Relaxed structures: Sc2InN3

In Sc2InN3, every In atom was replaced by Al or Y. Each began in the structure of Sc2InN3, and the atoms and the lattice relaxed within its symmetry.

Sc2InN3 (C2/m), relaxed in PBE (VASP):
{"group": "C2/m", "cell": {"a": 16.787, "b": 3.245, "c": 5.621, "beta": 109.15}, "sites": [["In", "4i", 0.0859, 0, 0.4187], ["N", "2a", 0, 0, 0], ["N", "2d", 0, 0.5, 0.5], ["N", "4i", 0.1676, 0, 0.8467], ["N", "4i", 0.1718, 0.5, 0.3293], ["Sc", "4i", 0.083, 0.5, 0.9158], ["Sc", "4i", 0.2494, 0, 0.2476]]}

Sc2YN3 (C2/m), relaxed in PBE (VASP):
{"group": "C2/m", "cell": {"a": 17.099, "b": 3.294, "c": 5.719, "beta": 109.5}, "sites": [["N", "2a", 0, 0, 0], ["N", "2d", 0, 0.5, 0.5], ["N", "4i", 0.1679, 0.5, 0.9896], ["N", "4i", 0.1716, 0, 0.5189], ["Sc", "4i", 0.0852, 0, 0.7503], ["Sc", "4i", 0.2482, 0.5, 0.7541], ["Y", "4i", 0.0854, 0.5, 0.2535]]}

Sc2YN3 (C2/m), held on the lattice of Sc2InN3, relaxed in PBE (VASP):
{"group": "C2/m", "cell": {"a": 16.787, "b": 3.245, "c": 5.621, "beta": 109.15}, "sites": [["N", "2a", 0, 0, 0], ["N", "2d", 0, 0.5, 0.5], ["N", "4i", 0.1678, 0, 0.846], ["N", "4i", 0.1721, 0.5, 0.3256], ["Sc", "4i", 0.085, 0.5, 0.9198], ["Sc", "4i", 0.249, 0, 0.2434], ["Y", "4i", 0.0857, 0, 0.4174]]}
